Relaxed structures from a DFT study of interstitial Mg in Y2O3 (Ia-3)

They can include metastable forms and reference structures, such as a clean host or a free molecule. Learned potentials proposed many of the starting structures, and made any amorphous part.

A periodic cell (MgO96Y64, atomic moments summing to 1.1 μB), relaxed in r2SCAN:
161
Lattice="-10.6087 -10.6087 0 -10.6087 0 -10.6087 0 -10.6087 -10.6087" pbc="T T T"
Y -15.926 -15.9 -21.185
O -12.085 -11.987 -20.176
O -14.864 -14.41 -19.833
O -17.259 -16.976 -19.687
Y -12.898 -10.609 -18.567
Y -13.592 -15.882 -18.532
Y -15.919 -13.238 -18.221
Y -10.594 -7.96 -18.22
O -17.29 -14.849 -17.398
O -14.525 -11.642 -17.403
O -9.228 -9.57 -17.414
O -17.003 -19.706 -17.302
O -14.914 -17.303 -17.296
O -11.64 -12.11 -17.295
O -12.088 -9.231 -16.952
O -19.717 -17.295 -16.949
O -14.415 -14.504 -16.943
Y -13.289 -18.249 -15.985
Y -21.194 -15.923 -15.907
Y -15.911 -15.897 -15.9
Y -18.556 -13.601 -15.915
Y -13.24 -12.923 -15.929
Y -10.58 -10.617 -15.935
Y -7.948 -8.296 -15.905
O -17.403 -17.286 -14.86
O -12.081 -14.523 -14.865
O -9.107 -11.993 -14.868
O -14.43 -9.207 -14.937
O -14.388 -19.831 -14.819
O -11.633 -17.416 -14.541
O -16.951 -14.404 -14.515
O -14.858 -12.09 -14.532
O -9.574 -9.125 -14.547
O -11.641 -6.821 -14.532
O -14.529 -16.957 -14.428
O -19.827 -14.885 -14.414
O -9.221 -14.862 -14.41
O -11.97 -11.628 -14.436
O -6.659 -9.558 -14.438
Y -15.898 -18.569 -13.588
Y -10.586 -13.245 -13.573
Y -13.616 -10.57 -13.429
Y -12.889 -15.949 -13.294
Y -8.254 -10.629 -13.283
Y -2.968 -10.612 -13.261
Y -12.909 -5.288 -13.285
Y -18.217 -15.937 -13.247
Y -10.589 -18.568 -12.919
Y -15.894 -13.294 -12.928
Y -5.28 -13.259 -12.929
Y -10.588 -7.976 -12.923
O -17.275 -11.696 -12.155
O -11.95 -20.179 -12.1
O -9.2 -16.968 -12.095
O -14.518 -14.886 -12.106
O -6.649 -11.668 -12.108
O -9.241 -6.374 -12.114
O -11.622 -14.457 -11.991
O -20.157 -12.109 -11.979
O -14.821 -9.095 -12.035
O -4.227 -9.118 -11.979
O -6.356 -6.819 -11.973
O -11.653 -3.804 -11.998
O -9.514 -12.073 -11.944
O -12.064 -9.729 -11.912
O -9.075 -9.211 -11.753
O -12.08 -17.299 -11.653
O -6.781 -14.548 -11.652
O -3.781 -12.002 -11.667
O -12.068 -6.671 -11.695
O -17.388 -14.548 -11.648
O -14.316 -11.948 -11.63
Y -16.073 -10.55 -10.696
Y -7.929 -18.208 -10.588
Y -10.57 -15.939 -10.609
Y -13.237 -13.758 -10.605
Y -18.562 -12.935 -10.615
Y -7.926 -12.949 -10.598
Mg -13.16 -10.801 -10.598
Y -21.198 -10.61 -10.605
Y -5.264 -10.621 -10.615
Y -2.627 -8.308 -10.612
Y -13.267 -8.106 -10.62
Y -10.579 -5.269 -10.621
Y -5.321 -5.349 -10.611
Y -13.253 -2.997 -10.609
Y -7.993 -7.656 -10.532
Y -10.312 -10.468 -10.422
O -9.1 -14.569 -9.559
O -12.106 -11.991 -9.592
O -6.681 -9.221 -9.611
O -3.793 -6.689 -9.573
O -9.1 -3.907 -9.572
O -17.363 -9.214 -9.545
O -14.428 -6.676 -9.521
O -14.407 -9.821 -9.399
O -16.949 -12.082 -9.271
O -9.543 -17.421 -9.223
O -14.874 -14.456 -9.236
O -6.329 -12.094 -9.239
O -11.771 -9.112 -9.217
O -1.016 -9.118 -9.227
O -9.596 -6.697 -9.229
O -11.978 -14.898 -9.12
O -3.881 -9.571 -9.114
O -6.683 -6.356 -9.099
O -11.977 -4.253 -9.129
O -9.215 -1.048 -9.114
O -9.186 -11.772 -9.043
Y -10.619 -13.276 -8.277
Y -5.276 -7.967 -8.317
Y -10.599 -2.653 -8.302
Y -15.825 -8.016 -8.224
Y -7.624 -10.536 -8.006
Y -8.298 -5.295 -7.95
Y -8.276 -15.925 -7.944
Y -18.22 -10.613 -7.945
Y -2.997 -5.319 -7.947
Y -12.965 -10.47 -7.714
Y -10.508 -8.011 -7.646
Y -5.293 -2.65 -7.632
O -14.525 -11.72 -6.786
O -11.973 -6.349 -6.82
O -1.363 -6.344 -6.802
O -6.672 -4.247 -6.804
O -9.57 -14.425 -6.674
O -11.654 -12.076 -6.668
O -9.171 -9.606 -6.694
O -6.331 -9.095 -6.691
O -4.25 -6.793 -6.693
O -9.554 -3.808 -6.68
O -6.803 -11.975 -6.352
O -9.09 -6.692 -6.351
O -3.802 -3.94 -6.351
O -6.781 -1.368 -6.366
O -11.938 -9.196 -6.244
Y -13.252 -12.936 -5.293
Y -15.846 -10.551 -5.347
Y -10.553 -10.626 -5.266
Y -5.334 -10.609 -5.344
Y -7.943 -8.302 -5.291
Y -2.638 -7.594 -5.332
Y -10.606 -5.324 -5.314
Y -5.303 -5.297 -5.321
Y -7.941 -2.989 -5.306
O -6.784 -6.672 -4.255
O -1.476 -3.941 -4.268
O -9.083 -12.008 -4.228
O -9.525 -9.123 -3.885
O -6.334 -3.811 -3.93
O -4.239 -1.487 -3.934
O -11.964 -11.679 -3.794
O -6.655 -9.564 -3.795
O -3.91 -6.335 -3.83
Y -10.59 -13.27 -2.989
Y -5.295 -7.926 -3.017
Y -8.292 -10.613 -2.656
Y -7.601 -5.299 -2.655
O -3.916 -4.284 -1.484
O -6.318 -6.802 -1.367
O -9.066 -9.242 -1.017

A periodic cell (MgO96Y64, charge +1, atomic moments summing to 0.6 μB), relaxed in r2SCAN:
161
Lattice="-10.6087 -10.6087 0 -10.6087 0 -10.6087 0 -10.6087 -10.6087" pbc="T T T"
O -12.105 -12.01 -20.127
O -14.882 -14.414 -19.829
O -17.304 -16.959 -19.731
Y -13.099 -10.612 -18.561
Mg -10.394 -10.608 -18.584
Y -13.578 -15.852 -18.504
Y -15.942 -13.287 -18.212
Y -10.636 -7.783 -18.191
O -9.247 -9.578 -17.464
O -17.317 -14.88 -17.402
O -11.398 -11.821 -17.411
O -14.532 -11.69 -17.389
O -16.935 -19.713 -17.296
O -14.868 -17.395 -17.283
O -19.729 -17.291 -16.957
O -12.115 -9.19 -17.002
O -14.524 -14.527 -16.892
Y -10.658 -15.867 -15.962
Y -13.202 -12.992 -15.981
Y -13.254 -18.223 -15.918
Y -15.93 -15.924 -15.901
Y -18.566 -13.606 -15.912
Y -15.92 -10.633 -15.887
Y -7.923 -8.289 -15.915
Y -10.67 -10.515 -15.713
O -14.414 -19.836 -14.861
O -17.422 -17.305 -14.859
O -9.134 -11.941 -14.858
O -14.413 -9.238 -14.883
O -12.114 -14.527 -14.811
O -14.849 -12.133 -14.553
O -11.656 -17.392 -14.54
O -16.973 -14.424 -14.523
O -9.52 -9.059 -14.525
O -11.652 -6.807 -14.548
O -14.54 -16.96 -14.41
O -19.836 -14.876 -14.418
O -9.236 -14.848 -14.426
O -12.001 -11.676 -14.435
O -6.669 -9.563 -14.423
Y -15.906 -18.556 -13.599
Y -10.599 -13.272 -13.585
Y -18.213 -15.91 -13.254
Y -12.921 -15.919 -13.254
Y -13.616 -10.623 -13.268
Y -3.007 -10.608 -13.276
Y -12.922 -5.303 -13.267
Y -8.274 -10.6 -13.243
Y -10.593 -18.542 -12.946
Y -15.902 -13.268 -12.927
Y -5.305 -13.267 -12.917
Y -10.604 -7.942 -12.907
O -11.999 -20.156 -12.109
O -9.227 -16.963 -12.104
O -14.532 -14.872 -12.095
O -17.282 -11.659 -12.098
O -6.668 -11.643 -12.103
O -11.975 -9.577 -12.133
O -9.213 -6.359 -12.121
O -11.649 -14.416 -11.974
O -20.137 -12.154 -12.011
O -9.55 -12.099 -11.986
O -14.858 -9.116 -12
O -4.234 -9.088 -11.973
O -6.337 -6.795 -11.983
O -11.653 -3.797 -12.018
O -6.797 -14.532 -11.654
O -14.412 -11.99 -11.66
O -9.106 -9.23 -11.652
O -12.095 -6.686 -11.682
O -12.085 -17.303 -11.636
O -17.408 -14.534 -11.629
O -3.804 -11.973 -11.649
Y -10.591 -5.317 -10.658
Y -7.963 -18.235 -10.613
Y -15.902 -15.912 -10.614
Y -10.599 -15.888 -10.622
Y -13.257 -13.6 -10.606
Y -18.555 -12.931 -10.59
Y -7.949 -12.911 -10.605
Y -15.886 -10.603 -10.633
Y -10.605 -10.607 -10.611
Y -5.317 -10.603 -10.624
Y -13.253 -8.287 -10.613
Y -2.642 -8.295 -10.623
Y -7.951 -7.613 -10.609
Y -15.91 -5.312 -10.603
Y -13.279 -3.019 -10.622
O -9.106 -14.525 -9.565
O -12.096 -11.986 -9.568
O -17.366 -9.219 -9.585
O -6.785 -9.223 -9.567
O -14.411 -6.673 -9.569
O -3.784 -6.686 -9.568
O -9.151 -3.917 -9.552
O -12.029 -4.379 -9.257
O -9.589 -17.386 -9.234
O -14.87 -14.415 -9.229
O -16.939 -12.099 -9.229
O -6.334 -12.086 -9.232
O -11.646 -9.113 -9.246
O -9.551 -6.794 -9.245
O -11.982 -14.871 -9.115
O -9.223 -11.648 -9.116
O -14.525 -9.561 -9.123
O -3.917 -9.524 -9.143
O -0.836 -9.316 -9.121
O -6.668 -6.339 -9.116
O -9.23 -0.972 -9.097
Y -10.607 -13.253 -8.299
Y -15.874 -7.92 -8.316
Y -5.318 -7.93 -8.298
Y -10.757 -2.889 -8.246
Y -8.294 -15.893 -7.967
Y -18.057 -10.599 -7.967
Y -12.908 -10.602 -7.963
Y -7.607 -10.602 -7.956
Y -8.284 -5.309 -7.953
Y -3.011 -5.273 -7.958
Y -10.603 -7.953 -7.624
Y -5.285 -2.659 -7.599
O -14.526 -11.642 -6.796
O -9.221 -9.561 -6.8
O -11.992 -6.397 -6.807
O -1.399 -6.286 -6.779
O -6.671 -4.25 -6.795
O -9.57 -14.421 -6.681
O -11.645 -12.101 -6.679
O -6.325 -9.12 -6.682
O -4.267 -6.779 -6.688
O -9.505 -3.815 -6.684
O -9.117 -6.674 -6.358
O -6.8 -11.989 -6.348
O -12.099 -9.24 -6.348
O -3.81 -3.912 -6.337
O -6.764 -1.369 -6.337
Y -10.606 -15.887 -5.28
Y -13.253 -12.906 -5.308
Y -15.887 -10.604 -5.291
Y -10.6 -10.599 -5.312
Y -7.955 -8.287 -5.316
Y -2.678 -7.594 -5.3
Y -5.315 -5.29 -5.299
Y -7.96 -2.971 -5.302
O -9.109 -11.985 -4.269
O -6.796 -6.677 -4.261
O -1.494 -3.923 -4.269
O -9.55 -9.113 -3.931
O -6.353 -3.798 -3.925
O -4.255 -1.491 -3.921
O -11.978 -11.641 -3.795
O -6.67 -9.564 -3.812
O -3.931 -6.342 -3.813
Y -10.605 -13.275 -3.024
Y -5.303 -7.949 -2.996
Y -8.269 -10.617 -2.677
Y -7.618 -5.297 -2.659
O -3.931 -4.263 -1.497
O -6.358 -6.806 -1.378
O -9.134 -9.263 -1.062
Y -10.655 -10.703 -0.204

A periodic cell (MgO48Y32, atomic moments summing to 1.1 μB), relaxed in r2SCAN:
81
Lattice="0 0 -10.6087 0 10.6087 0 10.6087 0 0" pbc="T T T"
Y 5.344 5.31 -10.591
Y 10.591 0.003 -10.548
O 3.849 1.379 -9.608
O 6.832 3.931 -9.555
O 9.071 9.229 -9.526
O 1.673 6.723 -9.372
O 1.082 3.807 -9.253
O 9.255 6.275 -9.262
O 9.549 1.51 -9.212
O 6.407 6.825 -9.223
O 4.106 8.97 -9.214
O 6.672 1.016 -9.139
O 3.965 4.219 -9.103
O 1.396 9.425 -8.947
Y 5.37 2.664 -8.308
Y 10.351 7.868 -8.197
Y 2.963 0.182 -7.99
Mg 2.611 7.987 -7.998
Y 8.299 0.051 -7.928
Y 2.349 5.144 -7.941
Y 7.682 5.367 -7.914
Y 10.576 2.679 -7.616
Y 5.455 7.995 -7.634
O 3.89 6.508 -6.964
O 1.371 1.11 -6.8
O 9.209 4.21 -6.81
O 6.676 9.621 -6.779
O 4.251 1.533 -6.68
O 6.344 3.842 -6.685
O 1.248 7.01 -6.741
O 9.56 9.24 -6.665
O 3.65 9.214 -6.521
O 9.119 1.406 -6.32
O 1.445 3.962 -6.332
O 6.713 6.706 -6.3
Y 10.521 5.426 -5.396
Y 0.002 0.017 -5.282
Y 5.285 0.016 -5.29
Y 2.622 2.355 -5.271
Y 7.951 3.012 -5.3
Y 5.284 5.308 -5.317
Y 8.022 8.276 -5.32
Y 2.676 7.65 -5.151
O 6.763 1.38 -4.279
O 3.79 3.956 -4.273
O 9.107 6.707 -4.186
O 1.524 9.262 -4.212
O 9.559 3.845 -3.953
O 1.04 1.514 -3.911
O 1.369 6.328 -3.925
O 4.284 6.794 -3.917
O 6.327 9.129 -3.948
O 3.908 1.068 -3.814
O 6.656 4.284 -3.829
O 9.244 9.579 -3.805
Y 5.289 2.68 -2.998
Y 0.046 7.917 -2.942
Y 8.307 5.3 -2.651
Y 7.614 10.604 -2.666
Y 2.285 0.059 -2.627
Y 2.947 5.359 -2.605
Y 10.587 2.659 -2.308
Y 5.351 7.938 -2.315
O 9.222 1.028 -1.458
O 1.408 4.174 -1.532
O 6.702 6.331 -1.486
O 3.908 9.545 -1.533
O 6.321 1.478 -1.38
O 4.279 3.838 -1.375
O 9.53 6.805 -1.4
O 0.957 9.253 -1.377
O 6.793 9.227 -1.055
O 1.475 1.381 -0.983
O 9.159 3.937 -1.048
O 3.928 6.68 -1.036
Y 2.549 8.205 -0.251
Y 0.117 5.381 -0.098
Y 7.961 2.323 -0.009
Y 2.676 2.993 -0.034
Y 7.976 7.6 -0.043
Y 5.288 10.562 -0.013

A periodic cell (MgO48Y32, charge +2), relaxed in HSE06:
81
Lattice="0 0 -10.6087 0 10.6087 0 10.6087 0 0" pbc="T T T"
O 3.828 1.386 -9.576
O 6.792 3.911 -9.575
O 1.477 6.696 -9.563
O 9.104 9.217 -9.518
O 1.011 3.841 -9.233
O 6.324 6.785 -9.226
O 4.269 9.129 -9.228
O 6.675 1.079 -9.15
O 9.75 1.301 -9.127
O 3.904 4.26 -9.127
O 9.198 6.293 -9.142
O 1.339 9.603 -9.064
Y 5.285 2.691 -8.318
Y 10.569 7.782 -8.328
Mg 0.159 0.002 -7.957
Y 3.141 0 -7.957
Y 8.096 -0.001 -7.957
Y 2.316 5.305 -7.958
Y 7.564 5.306 -7.957
Y 10.57 2.828 -7.587
Y 5.285 7.918 -7.597
O 1.34 1.006 -6.848
O 9.198 4.316 -6.774
O 3.903 6.35 -6.787
O 9.749 9.308 -6.788
O 6.675 9.531 -6.765
O 4.269 1.48 -6.686
O 6.325 3.824 -6.689
O 1.012 6.77 -6.681
O 9.103 1.393 -6.399
O 1.477 3.914 -6.352
O 6.791 6.699 -6.34
O 3.828 9.223 -6.339
Y 2.672 2.318 -5.305
Y 7.922 3.011 -5.303
Y 5.289 5.314 -5.292
Y 10.601 5.308 -5.265
Y 2.63 7.624 -5.303
Y 7.943 8.298 -5.285
Y 5.286 10.596 -5.264
Y 10.547 0.075 -5.105
O 6.789 1.372 -4.268
O 3.801 3.922 -4.269
O 9.11 6.694 -4.265
O 1.46 9.262 -4.249
O 1.069 1.536 -3.917
O 9.546 3.805 -3.925
O 4.237 6.804 -3.925
O 6.362 9.093 -3.928
O 3.927 1.048 -3.813
O 6.67 4.265 -3.815
O 1.372 6.352 -3.811
O 9.204 9.556 -3.792
Y 5.297 2.671 -2.999
Y 0.003 7.923 -3.001
Y 2.34 0 -2.653
Y 7.563 0.001 -2.653
Y 2.994 5.305 -2.653
Y 8.281 5.304 -2.653
Y 0.001 2.685 -2.305
Y 5.295 7.939 -2.307
O 9.204 1.052 -1.513
O 1.372 4.256 -1.496
O 6.67 6.345 -1.491
O 3.928 9.562 -1.492
O 6.361 1.515 -1.378
O 4.236 3.805 -1.382
O 9.545 6.805 -1.381
O 1.069 9.074 -1.388
O 1.461 1.349 -1.058
O 9.111 3.915 -1.04
O 3.802 6.687 -1.037
O 6.789 9.237 -1.04
Y 10.547 10.535 -0.2
Y 5.287 0.012 -0.041
Y 7.942 2.311 -0.023
Y 2.63 2.986 -0.001
Y 5.289 5.294 -0.015
Y 10.602 5.302 -0.042
Y 7.921 7.599 -0.003
Y 2.672 8.291 -0.003

A periodic cell (MgO48Y32, charge +1, net moment 1 μB), relaxed in HSE06:
81
Lattice="0 0 -10.6087 0 10.6087 0 10.6087 0 0" pbc="T T T"
Y 5.298 5.296 -10.605
Y 2.65 8.289 -10.584
O 3.851 1.393 -9.58
O 6.806 3.922 -9.572
O 1.445 6.698 -9.549
O 9.106 9.201 -9.522
O 9.178 6.223 -9.253
O 1.02 3.832 -9.242
O 6.321 6.797 -9.211
O 4.274 9.133 -9.226
O 6.692 1.082 -9.15
O 9.764 1.288 -9.124
O 3.908 4.26 -9.122
O 1.374 9.636 -9.095
Y 5.315 2.71 -8.314
Y 10.441 7.72 -8.243
Y 3.156 0.012 -7.962
Y 2.311 5.315 -7.96
Mg 0.208 10.607 -7.974
Y 8.118 10.603 -7.956
Y 7.609 5.396 -7.891
Y 10.575 2.821 -7.588
Y 5.279 7.92 -7.583
O 1.358 1.027 -6.853
O 9.186 4.266 -6.78
O 3.891 6.346 -6.787
O 9.81 9.392 -6.799
O 6.683 9.534 -6.773
O 4.283 1.493 -6.685
O 6.327 3.84 -6.68
O 1.076 6.781 -6.681
O 9.095 1.404 -6.387
O 1.468 3.927 -6.356
O 6.67 6.698 -6.265
O 3.831 9.231 -6.336
Y 8.003 8.23 -5.375
Y 2.669 2.326 -5.312
Y 7.919 3.01 -5.303
Y 5.259 5.302 -5.285
Y 10.541 5.372 -5.325
Y 2.627 7.629 -5.3
Y 5.306 10.583 -5.261
Y 10.54 0.09 -5.111
O 6.789 1.37 -4.26
O 3.78 3.91 -4.245
O 9.087 6.691 -4.206
O 1.462 9.269 -4.247
O 1.081 1.542 -3.92
O 9.539 3.815 -3.936
O 4.216 6.797 -3.909
O 6.354 9.089 -3.932
O 3.93 1.042 -3.815
O 6.654 4.254 -3.803
O 1.355 6.358 -3.818
O 9.206 9.55 -3.814
Y 5.292 2.663 -2.99
Y 10.602 7.926 -3.001
Y 2.343 10.606 -2.655
Y 7.569 10.587 -2.671
Y 2.98 5.308 -2.649
Y 8.273 5.296 -2.649
Y 0 2.686 -2.321
Y 5.293 7.939 -2.314
O 9.208 1.044 -1.52
O 1.381 4.237 -1.507
O 6.662 6.342 -1.485
O 3.928 9.563 -1.484
O 6.366 1.51 -1.377
O 4.241 3.806 -1.373
O 9.547 6.805 -1.394
O 1.073 9.068 -1.393
O 1.465 1.345 -1.062
O 9.119 3.902 -1.056
O 3.792 6.685 -1.023
O 6.79 9.232 -1.047
Y 10.55 10.521 -0.198
Y 0.005 5.307 -0.056
Y 5.3 0.006 -0.038
Y 7.945 2.32 -0.021
Y 2.635 2.98 0
Y 7.924 7.586 -0.007

A periodic cell (MgO48Y32, net moment 2 μB), relaxed in HSE06:
81
Lattice="0 0 -10.6087 0 10.6087 0 10.6087 0 0" pbc="T T T"
Y 5.233 5.266 -10.586
Y 2.603 2.955 -10.512
Y 0.287 0.139 -10.43
O 3.945 1.402 -9.587
O 1.48 6.667 -9.579
O 9.102 9.21 -9.61
O 6.766 3.914 -9.54
O 6.817 0.769 -9.415
O 4.246 9.14 -9.289
O 9.44 1.484 -9.221
O 0.998 3.898 -9.228
O 6.316 6.761 -9.237
O 3.913 4.233 -9.079
O 9.208 6.321 -9.145
O 1.4 9.438 -9.053
Y 10.572 7.936 -8.294
Y 5.386 2.578 -8.244
Y 2.947 0.071 -8.006
Y 2.295 5.301 -7.949
Y 7.584 5.312 -7.925
Y 8.228 0.137 -7.729
Y 0.082 2.587 -7.654
Y 5.27 7.978 -7.639
O 9.217 4.256 -6.824
O 3.9 6.379 -6.801
O 6.665 9.505 -6.787
O 1.403 0.997 -6.702
O 4.192 1.525 -6.707
O 6.274 3.923 -6.703
O 1.014 6.788 -6.684
O 9.531 9.132 -6.689
O 1.486 3.908 -6.357
O 3.793 9.25 -6.379
O 9.256 1.401 -6.251
O 6.773 6.699 -6.35
Y 5.303 0.055 -5.399
Y 7.903 2.976 -5.42
Y 2.636 2.305 -5.291
Y 5.273 5.326 -5.314
Y 10.598 5.27 -5.318
Y 2.641 7.617 -5.319
Y 7.949 8.272 -5.317
Y 0.043 10.575 -5.295
O 6.776 1.405 -4.285
O 3.796 3.937 -4.253
O 9.119 6.674 -4.273
O 1.492 9.194 -4.237
O 1.037 1.465 -3.904
O 9.559 3.776 -3.936
O 6.672 4.266 -3.85
O 4.24 6.808 -3.917
O 6.348 9.127 -3.933
O 3.935 1.05 -3.826
O 1.365 6.336 -3.807
O 9.229 9.553 -3.821
Y 5.292 2.674 -3.013
Y 0.002 7.958 -2.971
Y 7.589 0.026 -2.83
Y 2.976 5.278 -2.65
Y 8.305 5.278 -2.721
Y 2.319 10.58 -2.691
Y 0.007 2.626 -2.322
Y 5.308 7.913 -2.34
O 3.938 9.499 -1.563
O 1.363 4.216 -1.501
O 6.675 6.307 -1.497
O 6.399 1.503 -1.431
O 4.245 3.782 -1.363
O 9.555 6.758 -1.406
O 9.156 0.872 -1.313
O 1.079 9.136 -1.341
O 1.543 1.387 -1.136
O 9.133 3.917 -1.096
O 3.809 6.652 -1.051
O 6.898 9.25 -1.038
Y 5.156 0.031 -0.11
Y 7.939 2.482 -0.02
Y 0.028 5.309 -0.023
Y 7.949 7.446 -0.008
Y 2.648 8.248 -0.003
Mg 8.057 10.401 -0.011

A periodic cell (MgO48Y32, charge +1, net moment 1 μB), relaxed in HSE06:
81
Lattice="0 0 -10.6087 0 10.6087 0 10.6087 0 0" pbc="T T T"
Y 2.676 8.287 -10.604
O 3.814 1.391 -9.556
O 6.796 3.916 -9.567
O 1.491 6.681 -9.546
O 9.105 9.23 -9.443
O 9.704 1.316 -9.156
O 1.026 3.825 -9.222
O 9.208 6.305 -9.15
O 6.335 6.8 -9.236
O 4.262 9.132 -9.213
O 6.662 1.087 -9.136
O 3.911 4.264 -9.125
O 1.347 9.567 -9.077
Y 5.285 2.694 -8.31
Y 10.58 7.785 -8.317
Mg 0.148 0.008 -8.047
Y 7.569 5.325 -7.971
Y 8.088 0.012 -7.943
Y 2.324 5.297 -7.949
Y 3.132 10.603 -7.948
Y 10.56 2.827 -7.589
Y 5.29 7.918 -7.603
O 1.324 1.01 -6.899
O 9.197 4.329 -6.773
O 3.902 6.351 -6.782
O 9.77 9.33 -6.81
O 6.669 9.531 -6.756
O 4.27 1.478 -6.677
O 6.324 3.829 -6.686
O 1.015 6.769 -6.669
O 9.092 1.416 -6.412
O 1.472 3.915 -6.343
O 6.785 6.695 -6.347
O 3.826 9.223 -6.325
Y 2.681 2.329 -5.303
Y 7.919 3.008 -5.292
Y 5.29 5.319 -5.285
Y 2.613 7.63 -5.278
Y 7.938 8.301 -5.286
Y 10.562 0.088 -5.16
Y 10.6 5.324 -5.244
Y 5.303 10.594 -5.241
O 6.804 1.359 -4.256
O 3.803 3.922 -4.264
O 9.094 6.703 -4.258
O 1.446 9.272 -4.251
O 1.082 1.549 -3.942
O 9.547 3.811 -3.926
O 4.228 6.8 -3.919
O 6.364 9.078 -3.911
O 9.189 9.592 -3.925
O 3.934 1.051 -3.809
O 6.665 4.259 -3.812
O 1.357 6.366 -3.789
Y 5.317 2.652 -2.985
Y 10.527 8 -2.945
Y 2.338 10.605 -2.651
Y 2.985 5.31 -2.645
Y 8.288 5.293 -2.643
Y 7.634 10.528 -2.586
Y 0.008 2.679 -2.31
Y 5.288 7.94 -2.294
O 9.199 1.136 -1.535
O 1.385 4.244 -1.485
O 6.684 6.352 -1.497
O 3.924 9.571 -1.489
O 6.365 1.494 -1.368
O 4.243 3.797 -1.377
O 9.585 6.699 -1.392
O 1.148 9.053 -1.397
O 1.45 1.336 -1.081
O 9.118 3.912 -1.025
O 3.811 6.679 -1.03
O 6.689 9.226 -0.997
Y 10.448 10.434 -0.291
Y 7.997 7.662 -0.08
Y 5.272 0.021 -0.032
Y 7.954 2.312 -0.019
Y 2.623 2.966 -0.002
Y 0.004 5.286 -0.032
Y 5.308 5.303 -0.013

A periodic cell (MgO48Y32), relaxed in HSE06:
81
Lattice="0 0 -10.6087 0 10.6087 0 10.6087 0 0" pbc="T T T"
Y 7.953 2.454 -10.582
Y 2.677 3.021 -10.578
Y 5.248 5.277 -10.588
Y 0.201 0.027 -10.526
O 9.149 9.151 -9.731
O 3.823 1.381 -9.556
O 6.75 3.907 -9.564
O 1.474 6.664 -9.574
O 6.817 0.73 -9.425
O 4.242 9.124 -9.277
O 9.54 1.446 -9.197
O 1.033 3.795 -9.235
O 6.333 6.758 -9.244
O 3.893 4.286 -9.125
O 9.219 6.301 -9.143
O 1.397 9.512 -9.075
Y 10.567 7.947 -8.301
Y 5.421 2.557 -8.185
Y 2.304 5.301 -7.946
Y 7.567 5.302 -7.932
Y 2.995 10.605 -7.933
Y 8.187 0.224 -7.686
Y 10.598 2.664 -7.58
Y 5.299 7.964 -7.636
O 1.387 1.04 -6.813
O 9.195 4.286 -6.79
O 3.895 6.386 -6.799
O 6.683 9.48 -6.796
O 4.159 1.519 -6.698
O 6.204 3.982 -6.718
O 1.015 6.806 -6.692
O 9.548 9.148 -6.701
O 6.786 6.7 -6.351
O 3.819 9.247 -6.378
O 1.47 3.931 -6.348
O 9.295 1.43 -6.183
Y 7.831 2.943 -5.469
Y 5.366 0.098 -5.421
Y 2.638 2.321 -5.3
Y 5.28 5.348 -5.3
Y 10.588 5.289 -5.3
Y 2.646 7.624 -5.321
Y 7.961 8.279 -5.331
Y 0.055 10.58 -5.32
O 3.789 3.948 -4.256
O 9.116 6.68 -4.261
O 6.779 1.415 -4.223
O 1.51 9.21 -4.238
O 1.061 1.463 -3.899
O 9.607 3.799 -3.905
O 6.664 4.266 -3.854
O 4.23 6.826 -3.916
O 6.366 9.127 -3.939
O 3.936 1.07 -3.824
O 1.369 6.355 -3.815
O 9.244 9.566 -3.832
Y 5.3 2.676 -3.008
Y 10.607 7.952 -2.986
Y 7.586 0.015 -2.819
Y 8.312 5.249 -2.73
Y 2.979 5.305 -2.669
Y 2.333 10.593 -2.697
Y 0.02 2.642 -2.324
Y 5.313 7.928 -2.343
O 1.377 4.223 -1.508
O 6.679 6.304 -1.518
O 3.929 9.511 -1.548
O 6.371 1.5 -1.399
O 4.244 3.807 -1.379
O 9.583 6.714 -1.411
O 1.076 9.117 -1.359
O 9.123 0.822 -1.29
O 9.144 3.88 -1.074
O 3.81 6.667 -1.058
O 1.526 1.375 -1.048
O 6.859 9.222 -1.042
Y 5.121 0.051 -0.091
Y 0.032 5.279 -0.009
Y 7.964 7.408 -0.034
Y 2.656 8.245 -0.005
Mg 7.998 10.344 0

A periodic cell (MgO48Y32, charge +2), relaxed in DD-RSH-CAM:
81
Lattice="0 0 -10.6087 0 10.6087 0 10.6087 0 0" pbc="T T T"
O 3.842 1.389 -9.572
O 6.78 3.909 -9.576
O 1.471 6.698 -9.562
O 9.114 9.218 -9.518
O 6.685 1.078 -9.153
O 1.014 3.847 -9.225
O 6.333 6.78 -9.224
O 4.262 9.134 -9.225
O 9.767 1.281 -9.107
O 3.901 4.254 -9.132
O 9.196 6.303 -9.144
O 1.336 9.614 -9.061
Y 5.29 2.691 -8.316
Y 10.573 7.79 -8.338
Mg 0.174 0.001 -7.957
Y 3.143 0 -7.957
Y 8.11 0.001 -7.957
Y 2.314 5.305 -7.957
Y 7.562 5.304 -7.958
Y 10.571 2.821 -7.578
Y 5.289 7.918 -7.598
O 1.337 0.996 -6.854
O 9.196 4.308 -6.769
O 3.901 6.354 -6.783
O 9.766 9.328 -6.808
O 6.686 9.531 -6.763
O 4.261 1.475 -6.689
O 6.332 3.83 -6.69
O 1.012 6.762 -6.69
O 9.116 1.391 -6.396
O 1.47 3.91 -6.354
O 6.781 6.701 -6.34
O 3.842 9.221 -6.342
Y 2.667 2.315 -5.305
Y 7.927 3.007 -5.303
Y 5.284 5.309 -5.295
Y 10.599 5.311 -5.268
Y 2.63 7.62 -5.307
Y 7.931 8.3 -5.277
Y 5.292 10.603 -5.269
Y 10.552 0.065 -5.114
O 6.779 1.377 -4.257
O 3.804 3.916 -4.266
O 9.114 6.701 -4.263
O 1.456 9.254 -4.239
O 1.067 1.523 -3.92
O 9.542 3.819 -3.92
O 4.233 6.793 -3.921
O 6.359 9.105 -3.924
O 3.921 1.048 -3.824
O 6.671 4.259 -3.824
O 1.371 6.36 -3.818
O 9.201 9.555 -3.809
Y 5.29 2.67 -3.002
Y 10.607 7.927 -2.998
Y 2.333 0.002 -2.653
Y 7.568 -0.001 -2.652
Y 2.99 5.304 -2.654
Y 8.281 5.306 -2.653
Y 0 2.684 -2.308
Y 5.292 7.938 -2.304
O 9.201 1.055 -1.498
O 1.37 4.251 -1.487
O 6.671 6.35 -1.482
O 3.921 9.56 -1.484
O 6.36 1.506 -1.382
O 4.234 3.818 -1.384
O 9.543 6.789 -1.386
O 1.068 9.086 -1.386
O 1.454 1.355 -1.066
O 9.114 3.908 -1.044
O 3.803 6.694 -1.042
O 6.778 9.233 -1.048
Y 10.551 10.542 -0.192
Y 5.29 0.007 -0.038
Y 7.932 2.31 -0.028
Y 2.63 2.988 -0.001
Y 5.284 5.302 -0.01
Y 10.598 5.297 -0.036
Y 7.928 7.602 -0.006
Y 2.668 8.294 -0.001
